Computed properties of Cu2ScGaO4 (R-3m)

This crystal was modelled from CuGaO2 (R-3m) by making a 1 + 1 superlattice of Ga and Sc (0001) planes.

Method
VASP relaxed the cell in r2SCAN, with PBE PAW potentials (O, Sc_sv, Cu, Ga_d), a 520 eV cutoff, Gaussian smearing of 0.02 eV. That geometry also served for the hybrid PBE0 (VASP). A copy was also relaxed with PBEsol (Quantum ESPRESSO) and the machine-learned potential MACE-MPA-0.

Computing times, on virtual CPUs of a shared Intel Xeon server
Method | k-points | One run
r2SCAN (VASP) | 9×9×9 | not given
PBEsol (Quantum ESPRESSO) | 9×9×9 | 2.9 min on 6 CPUs
PBE0 (VASP) | 5×5×5 | not given
MACE-MPA-0 | n/a | under 1 s on 1 CPU
One run is the wall time to compute the 8-atom cell from scratch, at fixed geometry with those k-points, plus any analysis of its bands, orbitals and charges, which differs between methods.

Structure
Trigonal, R-3m (No. 166, hexagonal axes), with a = 3.099 Å, c = 34.345 Å
O 6c (0, 0, 0.3020), 6c (0, 0, 0.1948)
Cu 6c (0, 0, 0.2487)
Sc 3a (0, 0, 0)
Ga 3b (0, 0, 1/2)

Sc has 6 O at 2.09 Å; Ga has 6 O at 2.03 Å.

Stability
At 0 K, PBEsol finds no imaginary vibration at the zone centre.

Properties
Property | r2SCAN | PBE0 | PBEsol | MACE-MPA-0
Band gap (eV) | 1.39 | 3.25 | 1.07 | n/a
Formation energy (eV/atom) | −2.046 | n/a | −1.882 | −1.967
Volume per atom (Å³) | 11.90 | n/a | 11.72 | 12.42
Bulk modulus (GPa) | n/a | n/a | 156 | 131
Harmonic-mean electron mass (m_e) | 0.487 | n/a | 0.479 | n/a
Shear modulus (GPa) | n/a | n/a | 51 | 46
Debye temperature from elasticity (K) | n/a | n/a | 454 | 431

In r2SCAN the gap is indirect; the valence edge is mainly Cu d; the conduction edge is mainly Cu d, Ga s and O s.